Computed properties of Hf3Se4Te2 (P3m1)

Hf3Se4Te2 was built from Pt3Se4Te2 (P3m1; itself made from PtSe2 by substitution) by replacing Pt by Hf.

We optimised the atoms and lattice with plane-wave rVV10 in our DFT code, keeping the symmetry. For comparison we relaxed it with LDA (Quantum ESPRESSO).

Computing times, on virtual CPUs of a shared Intel Xeon (Granite Rapids) server
Method | k-points | One run
rVV10 (our DFT code) | 10×10×3 | 3.8 min on 1 CPU
LDA (Quantum ESPRESSO) | 10×10×3 | not given
One run is the wall time to compute the 9-atom cell from scratch, at fixed geometry with those k-points, plus any analysis of its bands, orbitals and charges, which differs between methods.

The cell's proportions changed by 32% as it relaxed. The density of states is a broadened average over interpolated bands, and can be 20% or more from the value at the Fermi level itself. The geometry comes from the rVV10 functional, which tends to make lattice constants too large, by up to about 3%.

The crystal is trigonal (P3m1). Its primitive cell in extended XYZ format, in Å:
9
Lattice="3.8594 0 0 -1.9297 3.3424 0 0 0 19.2585" pbc="T T T"
Se 1.93 1.114 4.671
Se 0 2.228 1.65
Se 1.93 1.114 11.227
Se 1.93 1.114 17.786
Te 0 2.228 8.065
Te 0 2.228 14.624
Hf 0 0 0.09
Hf 0 0 6.18
Hf 0 0 12.741

Property | rVV10 | LDA
Formation energy (eV/atom) | −1.098 | −1.157
Volume per atom (Å³) | 27.60 | 24.65
Density of states at E_F (states/eV per atom) | 0.16 | 0.22

It has no band gap in rVV10, and the states at the Fermi level are mainly Hf d.